Relaxed structures: Ti3TaGa2C2

In Ti3TaGa2C2, one C atom in 8 (next to 6 Ti) was replaced by N, Si or Cl. All runs used one cell of 32 atoms, in which the atoms and the lattice relaxed.

Ti3TaGa2C2 (P3m1), relaxed in PBEsol:
{"group": "P3m1", "cell": {"a": 3.051, "c": 13.361}, "sites": [["C", "1b", "1/3", "2/3", 0.0837], ["C", "1b", "1/3", "2/3", 0.589], ["Ga", "1a", 0, 0, 0.3432], ["Ga", "1c", "2/3", "1/3", 0.8364], ["Ta", "1c", "2/3", "1/3", 0.1776], ["Ti", "1a", 0, 0, 0.6739], ["Ti", "1a", 0, 0, 0.9994], ["Ti", "1c", "2/3", "1/3", 0.5037]]}

Ti3TaGa2C2 (P3m1), relaxed in r2SCAN+SOC:
{"group": "P3m1", "cell": {"a": 3.072, "c": 13.42}, "sites": [["C", "1a", 0, 0, 0.0838], ["C", "1a", 0, 0, 0.5889], ["Ga", "1b", "1/3", "2/3", 0.3427], ["Ga", "1c", "2/3", "1/3", 0.8366], ["Ta", "1c", "2/3", "1/3", 0.1779], ["Ti", "1b", "1/3", "2/3", 0.6741], ["Ti", "1b", "1/3", "2/3", 0.9995], ["Ti", "1c", "2/3", "1/3", 0.5035]]}

Ti3TaGa2C2 (P3m1), relaxed in HSE06:
{"group": "P3m1", "cell": {"a": 3.055, "c": 13.469}, "sites": [["C", "1a", 0, 0, 0.4109], ["C", "1a", 0, 0, 0.917], ["Ga", "1b", "1/3", "2/3", 0.6569], ["Ga", "1c", "2/3", "1/3", 0.1637], ["Ta", "1c", "2/3", "1/3", 0.8225], ["Ti", "1b", "1/3", "2/3", 0.3267], ["Ti", "1b", "1/3", "2/3", 0.9998], ["Ti", "1c", "2/3", "1/3", 0.4955]]}

N substituting for C (next to 6 Ti) in Ti3TaGa2C2 (P3m1), 1 in 8, relaxed in r2SCAN:
{"group": "P3m1", "cell": {"a": 6.125, "c": 13.41}, "sites": [["C", "1a", 0, 0, 0.9162], ["C", "3d", 0, 0.5, 0.9165], ["C", "3d", 0.5, 0, 0.411], ["Ga", "1b", "1/3", "2/3", 0.1644], ["Ga", "1c", "2/3", "1/3", 0.6563], ["Ga", "3d", 0.1656, 0.3313, 0.6569], ["Ga", "3d", 0.3305, 0.1653, 0.1638], ["N", "1a", 0, 0, 0.4109], ["Ta", "1b", "1/3", "2/3", 0.8213], ["Ta", "3d", 0.3337, 0.1668, 0.8217], ["Ti", "1b", "1/3", "2/3", 0.4973], ["Ti", "1c", "2/3", "1/3", 0.0013], ["Ti", "1c", "2/3", "1/3", 0.3251], ["Ti", "3d", 0.1659, 0.3319, 0.3264], ["Ti", "3d", 0.1667, 0.3334, 0.0008], ["Ti", "3d", 0.3318, 0.1659, 0.496]]}

N substituting for C (next to 6 Ti) in Ti3TaGa2C2 (P3m1), 1 in 8, relaxed in PBEsol:
{"group": "P3m1", "cell": {"a": 6.085, "c": 13.346}, "sites": [["C", "1a", 0, 0, 0.9164], ["C", "3d", 0, 0.5, 0.4109], ["C", "3d", 0, 0.5, 0.9166], ["Ga", "1b", "1/3", "2/3", 0.1646], ["Ga", "1c", "2/3", "1/3", 0.6558], ["Ga", "3d", 0.1659, 0.3317, 0.6565], ["Ga", "3d", 0.3312, 0.1656, 0.1639], ["N", "1a", 0, 0, 0.4109], ["Ta", "1b", "1/3", "2/3", 0.8217], ["Ta", "3d", 0.3336, 0.1668, 0.822], ["Ti", "1b", "1/3", "2/3", 0.4969], ["Ti", "1c", "2/3", "1/3", 0.0013], ["Ti", "1c", "2/3", "1/3", 0.3253], ["Ti", "3d", 0.1658, 0.3315, 0.3266], ["Ti", "3d", 0.1667, 0.3334, 0.001], ["Ti", "3d", 0.3315, 0.1658, 0.4957]]}

N substituting for C (next to 6 Ti) in Ti3TaGa2C2 (P3m1), 1 in 8, relaxed in r2SCAN+SOC:
{"group": "P3m1", "cell": {"a": 6.125, "c": 13.404}, "sites": [["C", "1a", 0, 0, 0.9162], ["C", "3d", 0, 0.5, 0.411], ["C", "3d", 0, 0.5, 0.9165], ["Ga", "1b", "1/3", "2/3", 0.1644], ["Ga", "1c", "2/3", "1/3", 0.6563], ["Ga", "3d", 0.1657, 0.3313, 0.6569], ["Ga", "3d", 0.3306, 0.1653, 0.1638], ["N", "1a", 0, 0, 0.4109], ["Ta", "1b", "1/3", "2/3", 0.8213], ["Ta", "3d", 0.3337, 0.1668, 0.8218], ["Ti", "1b", "1/3", "2/3", 0.4973], ["Ti", "1c", "2/3", "1/3", 0.0013], ["Ti", "1c", "2/3", "1/3", 0.3251], ["Ti", "3d", 0.1659, 0.3318, 0.3264], ["Ti", "3d", 0.1667, 0.3334, 0.0008], ["Ti", "3d", 0.3318, 0.1659, 0.496]]}

N substituting for C (next to 6 Ti) in Ti3TaGa2C2 (P3m1), 1 in 8, relaxed in HSE06:
{"group": "P3m1", "cell": {"a": 6.096, "c": 13.441}, "sites": [["C", "1a", 0, 0, 0.9171], ["C", "3d", 0, 0.5, 0.4108], ["C", "3d", 0, 0.5, 0.9173], ["Ga", "1b", "1/3", "2/3", 0.1645], ["Ga", "1c", "2/3", "1/3", 0.656], ["Ga", "3d", 0.1657, 0.3315, 0.6566], ["Ga", "3d", 0.331, 0.1655, 0.164], ["N", "1a", 0, 0, 0.4107], ["Ta", "1b", "1/3", "2/3", 0.8218], ["Ta", "3d", 0.3337, 0.1668, 0.8221], ["Ti", "1b", "1/3", "2/3", 0.4961], ["Ti", "1c", "2/3", "1/3", 0.0006], ["Ti", "1c", "2/3", "1/3", 0.326], ["Ti", "3d", 0.166, 0.332, 0.3272], ["Ti", "3d", 0.1667, 0.3334, 0.0002], ["Ti", "3d", 0.3319, 0.1659, 0.495]]}

Si substituting for C (next to 6 Ti) in Ti3TaGa2C2 (P3m1), 1 in 8, relaxed in r2SCAN:
{"group": "P3m1", "cell": {"a": 6.242, "c": 13.423}, "sites": [["C", "1a", 0, 0, 0.916], ["C", "3d", 0.5, 0, 0.4113], ["C", "3d", 0.5001, 0.0003, 0.9154], ["Ga", "1b", "1/3", "2/3", 0.1556], ["Ga", "1c", "2/3", "1/3", 0.6649], ["Ga", "3d", 0.1706, 0.3413, 0.6592], ["Ga", "3d", 0.3427, 0.1713, 0.1618], ["Si", "1a", 0, 0, 0.4107], ["Ta", "1b", "1/3", "2/3", 0.8248], ["Ta", "3d", 0.3318, 0.1659, 0.8229], ["Ti", "1b", "1/3", "2/3", 0.496], ["Ti", "1c", "2/3", "1/3", 0.3271], ["Ti", "1c", "2/3", "1/3", 0.9979], ["Ti", "3d", 0.1662, 0.3325, 0.0001], ["Ti", "3d", 0.1807, 0.3614, 0.3186], ["Ti", "3d", 0.3601, 0.1801, 0.504]]}

Si substituting for C (next to 6 Ti) in Ti3TaGa2C2 (P3m1), 1 in 8, relaxed in PBEsol:
{"group": "P3m1", "cell": {"a": 6.199, "c": 13.354}, "sites": [["C", "1a", 0, 0, 0.9161], ["C", "3d", 0.5, 0, 0.4113], ["C", "3d", 0.5001, 0.0002, 0.9157], ["Ga", "1b", "1/3", "2/3", 0.1553], ["Ga", "1c", "2/3", "1/3", 0.6647], ["Ga", "3d", 0.1695, 0.339, 0.6587], ["Ga", "3d", 0.34, 0.17, 0.162], ["Si", "1a", 0, 0, 0.4105], ["Ta", "1b", "1/3", "2/3", 0.8248], ["Ta", "3d", 0.332, 0.166, 0.8233], ["Ti", "1b", "1/3", "2/3", 0.4959], ["Ti", "1c", "2/3", "1/3", 0.3271], ["Ti", "1c", "2/3", "1/3", 0.9983], ["Ti", "3d", 0.1662, 0.3325, 0], ["Ti", "3d", 0.1813, 0.3626, 0.3185], ["Ti", "3d", 0.3608, 0.1804, 0.5038]]}

Si substituting for C (next to 6 Ti) in Ti3TaGa2C2 (P3m1), 1 in 8, relaxed in r2SCAN+SOC:
{"group": "P3m1", "cell": {"a": 6.241, "c": 13.423}, "sites": [["C", "1a", 0, 0, 0.916], ["C", "3d", 0.5, 0, 0.4113], ["C", "3d", 0.5001, 0.0002, 0.9154], ["Ga", "1b", "1/3", "2/3", 0.1556], ["Ga", "1c", "2/3", "1/3", 0.665], ["Ga", "3d", 0.1707, 0.3414, 0.6593], ["Ga", "3d", 0.3427, 0.1714, 0.1617], ["Si", "1a", 0, 0, 0.4108], ["Ta", "1b", "1/3", "2/3", 0.8248], ["Ta", "3d", 0.3317, 0.1659, 0.8229], ["Ti", "1b", "1/3", "2/3", 0.496], ["Ti", "1c", "2/3", "1/3", 0.3272], ["Ti", "1c", "2/3", "1/3", 0.9978], ["Ti", "3d", 0.1662, 0.3325, 0], ["Ti", "3d", 0.1807, 0.3614, 0.3186], ["Ti", "3d", 0.3601, 0.1801, 0.504]]}

Si substituting for C (next to 6 Ti) in Ti3TaGa2C2 (P3m1), 1 in 8, relaxed in HSE06:
{"group": "P3m1", "cell": {"a": 6.207, "c": 13.468}, "sites": [["C", "1a", 0, 0, 0.917], ["C", "3d", 0.5, 0, 0.411], ["C", "3d", 0.5001, 0.0003, 0.9165], ["Ga", "1b", "1/3", "2/3", 0.1558], ["Ga", "1c", "2/3", "1/3", 0.6645], ["Ga", "3d", 0.17, 0.3401, 0.6586], ["Ga", "3d", 0.3404, 0.1702, 0.1621], ["Si", "1a", 0, 0, 0.4107], ["Ta", "1b", "1/3", "2/3", 0.8248], ["Ta", "3d", 0.3319, 0.1659, 0.8232], ["Ti", "1b", "1/3", "2/3", 0.4953], ["Ti", "1c", "2/3", "1/3", 0.3273], ["Ti", "1c", "2/3", "1/3", 0.9979], ["Ti", "3d", 0.1662, 0.3325, 0.9994], ["Ti", "3d", 0.1808, 0.3615, 0.3195], ["Ti", "3d", 0.3606, 0.1803, 0.5028]]}

Cl substituting for C (next to 6 Ti) in Ti3TaGa2C2 (P3m1), 1 in 8, relaxed in r2SCAN:
{"group": "P3m1", "cell": {"a": 6.194, "c": 13.444}, "sites": [["C", "1a", 0, 0, 0.9164], ["C", "3d", 0.0001, 0.5001, 0.4107], ["C", "3d", 0.5001, 0.0001, 0.9162], ["Cl", "1a", 0, 0, 0.4109], ["Ga", "1b", "1/3", "2/3", 0.1572], ["Ga", "1c", "2/3", "1/3", 0.6635], ["Ga", "3d", 0.1687, 0.3375, 0.6588], ["Ga", "3d", 0.3378, 0.1689, 0.1619], ["Ta", "1b", "1/3", "2/3", 0.8233], ["Ta", "3d", 0.3324, 0.1662, 0.8227], ["Ti", "1b", "1/3", "2/3", 0.4981], ["Ti", "1c", "2/3", "1/3", 0.3244], ["Ti", "1c", "2/3", "1/3", 0.9996], ["Ti", "3d", 0.1662, 0.3325, 0.0003], ["Ti", "3d", 0.1795, 0.359, 0.3189], ["Ti", "3d", 0.3586, 0.1793, 0.5033]]}

Cl substituting for C (next to 6 Ti) in Ti3TaGa2C2 (P3m1), 1 in 8, relaxed in PBEsol:
{"group": "P3m1", "cell": {"a": 6.149, "c": 13.378}, "sites": [["C", "1a", 0, 0, 0.9165], ["C", "3d", 0, 0.5, 0.4108], ["C", "3d", 0.5001, 0.0001, 0.9164], ["Cl", "1a", 0, 0, 0.4107], ["Ga", "1b", "1/3", "2/3", 0.1574], ["Ga", "1c", "2/3", "1/3", 0.6628], ["Ga", "3d", 0.1683, 0.3367, 0.6585], ["Ga", "3d", 0.3365, 0.1683, 0.162], ["Ta", "1b", "1/3", "2/3", 0.8235], ["Ta", "3d", 0.3326, 0.1663, 0.823], ["Ti", "1b", "1/3", "2/3", 0.4979], ["Ti", "1c", "2/3", "1/3", 0.3243], ["Ti", "1c", "2/3", "1/3", 0.9999], ["Ti", "3d", 0.1663, 0.3325, 0.0004], ["Ti", "3d", 0.1789, 0.3578, 0.3194], ["Ti", "3d", 0.3571, 0.1786, 0.5026]]}

Cl substituting for C (next to 6 Ti) in Ti3TaGa2C2 (P3m1), 1 in 8, relaxed in r2SCAN+SOC:
{"group": "P3m1", "cell": {"a": 6.194, "c": 13.438}, "sites": [["C", "1a", 0, 0, 0.9163], ["C", "3d", 0.0001, 0.5, 0.4108], ["C", "3d", 0.5001, 0.0002, 0.9161], ["Cl", "1a", 0, 0, 0.411], ["Ga", "1b", "1/3", "2/3", 0.1571], ["Ga", "1c", "2/3", "1/3", 0.6636], ["Ga", "3d", 0.1687, 0.3374, 0.6589], ["Ga", "3d", 0.3376, 0.1688, 0.1619], ["Ta", "1b", "1/3", "2/3", 0.8233], ["Ta", "3d", 0.3324, 0.1662, 0.8228], ["Ti", "1b", "1/3", "2/3", 0.4981], ["Ti", "1c", "2/3", "1/3", 0.3244], ["Ti", "1c", "2/3", "1/3", 0.9996], ["Ti", "3d", 0.1662, 0.3325, 0.0003], ["Ti", "3d", 0.1795, 0.359, 0.3188], ["Ti", "3d", 0.3587, 0.1794, 0.5034]]}

Cl substituting for C (next to 6 Ti) in Ti3TaGa2C2 (P3m1), 1 in 8, relaxed in HSE06:
{"group": "P3m1", "cell": {"a": 6.158, "c": 13.48}, "sites": [["C", "1a", 0, 0, 0.9172], ["C", "3d", 0.0001, 0.5001, 0.4104], ["C", "3d", 0.5001, 0.0001, 0.9172], ["Cl", "1a", 0, 0, 0.4108], ["Ga", "1b", "1/3", "2/3", 0.1573], ["Ga", "1c", "2/3", "1/3", 0.663], ["Ga", "3d", 0.1685, 0.3369, 0.6584], ["Ga", "3d", 0.3371, 0.1685, 0.1621], ["Ta", "1b", "1/3", "2/3", 0.8236], ["Ta", "3d", 0.3325, 0.1663, 0.8233], ["Ti", "1b", "1/3", "2/3", 0.4973], ["Ti", "1c", "2/3", "1/3", 0.3247], ["Ti", "1c", "2/3", "1/3", 0.9994], ["Ti", "3d", 0.1662, 0.3324, 0.9999], ["Ti", "3d", 0.1794, 0.3588, 0.3197], ["Ti", "3d", 0.3586, 0.1793, 0.502]]}
